Relaxed structures: CuCl

Films of CuCl with (110) faces were cut to different thicknesses. Each has the bulk's composition, and bare surfaces. The in-plane lattice was held at the bulk's, and all atoms relaxed.

The (110) surface of CuCl (F-43m), 16.8 Å film, relaxed in PBEsol (GPAW) (doubtful: the cells may differ in a second way, such as a distortion that only some of them made, so their differences needn't come from the stated change):
18
Lattice="5.3115 0 0 0 3.7558 0 0 0 27.9615" pbc="T T F"
Cl 3.969 0 6.119
Cu 3.134 1.878 7.098
Cu 4.646 0 8.238
Cl 1.158 1.878 8.231
Cu 2.965 1.878 9.608
Cl 4.045 0 10.377
Cl 1.384 1.878 11.846
Cu 0.373 0 12.708
Cl 3.81 0 13.981
Cu 1.974 1.878 13.981
Cu 0.373 0 15.254
Cl 1.384 1.878 16.115
Cl 4.045 0 17.584
Cu 2.965 1.878 18.353
Cu 4.646 0 19.724
Cl 1.158 1.878 19.73
Cu 3.134 1.878 20.863
Cl 3.969 0 21.842
